Relaxed structures from a DFT study of interstitial Al in Nb2O5 (C2/c)

They can include metastable forms and reference structures, such as a clean host or a free molecule. Learned potentials proposed many of the starting structures, and made any amorphous part.

A periodic cell (AlNb20O50, charge +3), relaxed in DD-RSH-CAM:
71
Lattice="6.3972 -7.3394 0.0298 -7.8231 -2.4465 5.3619 -4.9713 -7.3394 -5.4214" pbc="T T T"
Nb -0.758 -13.526 -4.051
O -5.345 -6.789 -4.115
Nb -3.568 -11.082 -4.012
Nb -3.546 -6.156 -4.042
O -1.737 -15.058 -3.441
O -1.725 -10.184 -3.368
O 2.178 -11.967 -2.837
O -4.246 -9.519 -2.819
O -7.068 -10.061 -2.577
O -0.773 -7.639 -2.509
O -0.665 -12.666 -2.377
O -3.221 -11.871 -2.031
O 3.146 -9.451 -1.997
O -3.262 -6.998 -2.013
Nb -4.233 -13.421 -1.359
Nb -1.497 -10.802 -1.411
O 0.333 -10.319 -1.354
Nb -7.952 -8.736 -1.437
O -6.123 -7.711 -1.356
O -6.014 -12.785 -1.336
Nb 2.151 -10.97 -1.334
Nb -4.313 -8.496 -1.347
Nb -1.455 -6.117 -1.321
Nb 2.115 -6.086 -1.311
O 0.331 -5.423 -1.341
Al -6.777 -6.087 -0.76
O -2.184 -14.277 -0.75
O -8.866 -11.899 -0.705
O -2.523 -4.579 -0.66
O -2.483 -9.394 -0.647
O 3.923 -6.982 -0.631
O -5.139 -5.311 -0.278
O -4.774 -14.948 -0.156
O -4.969 -10.006 -0.154
O 1.419 -7.619 -0.161
O 1.424 -2.731 -0.1
O -1.375 -12.026 0.004
O -1.497 -2.19 0.144
O -7.87 -14.401 0.176
O -7.86 -9.53 0.161
O -1.47 -7.061 0.204
O -3.879 -12.548 0.676
O -10.351 -10.147 0.683
O -3.974 -7.668 0.707
O 2.447 -5.247 0.742
O -4.004 -2.836 0.683
O -6.763 -6.679 1.099
O -6.758 -11.687 1.303
Nb -8.56 -11.039 1.325
Nb 1.398 -8.603 1.339
Nb -2.145 -3.683 1.282
Nb -4.984 -11.003 1.352
O -0.392 -9.253 1.366
Nb -2.169 -8.578 1.395
Nb -8.66 -6.126 1.397
Nb -4.868 -6.125 1.445
O -0.383 -4.391 1.353
O -3.173 -10.133 2.034
O -9.549 -7.682 2.02
O -3.192 -5.218 1.995
O -5.663 -9.51 2.536
O 0.774 -7.081 2.57
O -5.7 -4.63 2.555
O -2.199 -7.589 2.895
O -8.535 -5.144 2.87
O -4.7 -6.985 3.362
O -4.687 -2.12 3.386
Nb -2.889 -10.936 4.041
O -1.097 -10.297 4.108
Nb -2.853 -6.085 4.098
Nb -5.742 -3.706 4.098

A periodic cell (AlNb20O50, charge +2, atomic moments summing to 0.9 μB), relaxed in DD-RSH-CAM:
71
Lattice="6.3972 -7.3394 0.0298 -7.8231 -2.4465 5.3619 -4.9713 -7.3394 -5.4214" pbc="T T T"
Nb -0.749 -13.521 -4.061
O -5.341 -6.791 -4.098
Nb -3.534 -6.153 -4.052
Nb -3.573 -11.075 -4.015
O -1.737 -15.054 -3.441
O -1.727 -10.173 -3.376
O 2.176 -11.959 -2.855
O -4.242 -9.513 -2.811
O -7.059 -10.037 -2.57
O -0.771 -7.633 -2.515
O -0.676 -12.656 -2.388
O -3.229 -11.864 -2.04
O 3.146 -9.461 -1.991
O -3.258 -6.997 -2.011
Nb -4.226 -13.421 -1.371
Nb -1.501 -10.793 -1.423
O 0.323 -10.285 -1.378
Nb -7.952 -8.719 -1.448
O -6.125 -7.704 -1.359
O 0.335 -5.408 -1.363
O -6.004 -12.788 -1.332
Nb 2.11 -11.027 -1.315
Nb -4.316 -8.487 -1.335
Nb -1.453 -6.11 -1.323
Nb 2.121 -6.073 -1.311
O -2.224 -14.267 -0.791
Al -6.762 -6.059 -0.759
O -8.859 -11.889 -0.693
O -2.479 -9.39 -0.656
O -2.516 -4.584 -0.652
O 3.931 -6.983 -0.619
O -5.159 -5.271 -0.336
O -4.788 -14.958 -0.17
O 1.43 -7.609 -0.165
O -4.968 -10.007 -0.148
O 1.429 -2.726 -0.103
O -1.397 -12.005 -0.005
O -1.486 -2.195 0.148
O -7.852 -14.389 0.205
O -7.867 -9.515 0.157
O -1.449 -7.06 0.198
O -3.896 -12.551 0.659
O -10.355 -10.147 0.681
O -3.936 -7.69 0.684
O 2.441 -5.243 0.749
O -3.995 -2.834 0.69
O -6.828 -6.694 1.038
O -6.757 -11.676 1.301
Nb -8.553 -11.031 1.316
O -0.379 -9.251 1.349
Nb 1.409 -8.598 1.333
Nb -2.167 -3.718 1.316
Nb -4.97 -11.011 1.361
Nb -2.168 -8.575 1.403
Nb -8.659 -6.136 1.375
O -0.378 -4.384 1.35
Nb -4.877 -6.173 1.469
O -3.169 -10.134 2.018
O -9.563 -7.694 2.011
O -3.12 -5.201 2.053
O -5.645 -9.501 2.535
O 0.766 -7.08 2.553
O -5.703 -4.643 2.56
O -2.177 -7.592 2.9
O -8.539 -5.157 2.854
O -4.689 -2.12 3.379
O -4.64 -6.999 3.452
Nb -2.927 -10.975 4.05
O -1.111 -10.32 4.082
Nb -2.86 -6.077 4.11
Nb -5.759 -3.696 4.084
